Relaxed structures: In3GaPAs3

In In3GaPAs3, every In atom was replaced by Al or Sb. Each began in the structure of In3GaPAs3, and the atoms and the lattice relaxed within its symmetry.

In3GaPAs3 (Cm), relaxed in PBEsol (VASP):
{"group": "Cm", "cell": {"a": 13.91, "b": 4.19, "c": 7.263, "beta": 99.84}, "sites": [["As", "2a", 0.0059, 0, 0.0163], ["As", "2a", 0.2401, 0.5, 0.2496], ["As", "2a", 0.2517, 0, 0.7479], ["Ga", "2a", 0.0606, 0.5, 0.195], ["In", "2a", 0.0604, 0, 0.6797], ["In", "2a", 0.3138, 0.5, 0.9437], ["In", "2a", 0.3157, 0, 0.4322], ["P", "2a", 0.0018, 0.5, 0.4857]]}

Al3GaPAs3 (Cm), relaxed in PBEsol (VASP):
{"group": "Cm", "cell": {"a": 13.186, "b": 3.976, "c": 6.886, "beta": 100.06}, "sites": [["Al", "2a", 0.0601, 0, 0.6791], ["Al", "2a", 0.3109, 0.5, 0.9377], ["Al", "2a", 0.3176, 0, 0.4386], ["As", "2a", 0.2491, 0, 0.7468], ["As", "2a", 0.2505, 0.5, 0.2531], ["As", "2a", 0.4999, 0.5, 0.9999], ["Ga", "2a", 0.0614, 0.5, 0.1945], ["P", "2a", 0.0006, 0.5, 0.5003]]}

Sb3GaPAs3 (Cm), held on the lattice of In3GaPAs3, relaxed in PBEsol (VASP):
{"group": "Cm", "cell": {"a": 13.911, "b": 4.192, "c": 7.262, "beta": 99.86}, "sites": [["As", "2a", 0.0214, 0, 0.9179], ["As", "2a", 0.1427, 0.5, 0.361], ["As", "2a", 0.3267, 0, 0.8284], ["Ga", "2a", 0.4886, 0, 0.7136], ["P", "2a", 0.4759, 0, 0.3708], ["Sb", "2a", 0.1955, 0, 0.1448], ["Sb", "2a", 0.2047, 0.5, 0.751], ["Sb", "2a", 0.3945, 0.5, 0.1626]]}
